Relaxed structures: Sr2MgMoO6

In Sr2MgMoO6, every Sr atom was replaced by Ca, Cd or Pb. Each began in the structure of Sr2MgMoO6, and the atoms and the lattice relaxed within its symmetry.

Ca2MgMoO6 (I4/m), unstable to distortion according to a learned potential, relaxed in PBE (VASP):
{"group": "I4/m", "cell": {"a": 5.476, "c": 7.896}, "sites": [["Ca", "4d", 0, 0.5, 0.25], ["Mg", "2b", 0, 0, 0.5], ["Mo", "2a", 0, 0, 0], ["O", "4e", 0, 0, 0.2432], ["O", "8h", 0.1753, 0.6948, 0]]}

Cd2MgMoO6 (I4/m), held on the lattice of Sr2MgMoO6, relaxed in PBE (VASP):
{"group": "I4/m", "cell": {"a": 5.611, "c": 8.033}, "sites": [["Cd", "4d", 0, 0.5, 0.25], ["Mg", "2b", 0, 0, 0.5], ["Mo", "2a", 0, 0, 0], ["O", "4e", 0, 0, 0.2376], ["O", "8h", 0.1628, 0.6873, 0]]}
